Computed properties of RuPt2Te6 (C2/m)

RuPt2Te6 was derived from IrPt2Te6 (C2/m; itself made from PtTe2 by substitution) by replacing Ir by Ru.

How was it computed?
PBE: plane-wave DFT (GPAW), gave the structure
PET-OMAD-S: machine-learned potential, relaxed for itself

Computing times, on virtual CPUs of a shared server
Method | k-points | One run
PBE (GPAW) | 7×6×7 | 4.1 min on 8 CPUs
r2SCAN (VASP) | 7×6×7 | not given
PET-OMAD-S | n/a | under 1 s on 1 CPU
One run is the wall time to compute the 9-atom cell from scratch, at fixed geometry with those k-points, plus any analysis of its bands, orbitals and charges, which differs between methods.

The density of states is a broadened average over interpolated bands, and can be 20% or more from the value at the Fermi level itself.

What does the calculation predict?
Property | Method and value
Formation energy (eV/atom) | PBE gives −0.312, PET-OMAD-S gives −0.288
Volume per atom (Å³) | PBE gives 25.39, PET-OMAD-S gives 24.10
Bulk modulus (GPa) | PET-OMAD-S gives 63
Density of states at E_F (states/eV per atom) | PBE gives 0.45

It has no band gap in PBE, and the states at the Fermi level are mainly Te p and Ru d.

What is known of its stability?
At 0 K, PET-OMAD-S finds no imaginary vibration in a supercell of 72 atoms.

Where are the atoms?
The crystal is monoclinic (C2/m). Its primitive cell in extended XYZ format, in Å:
9
Lattice="0 4.0041 0 0.0066 0 5.4183 10.5335 -2.002 0.0117" pbc="T T T"
Te 5.841 0 1.389
Te 4.699 2.002 4.041
Te 2.269 2.002 1.345
Te 1.148 0 4.063
Te 9.392 2.002 1.367
Te 8.271 0 4.085
Ru 0 2.002 0
Pt 7.021 2.002 0.022
Pt 3.519 0 5.408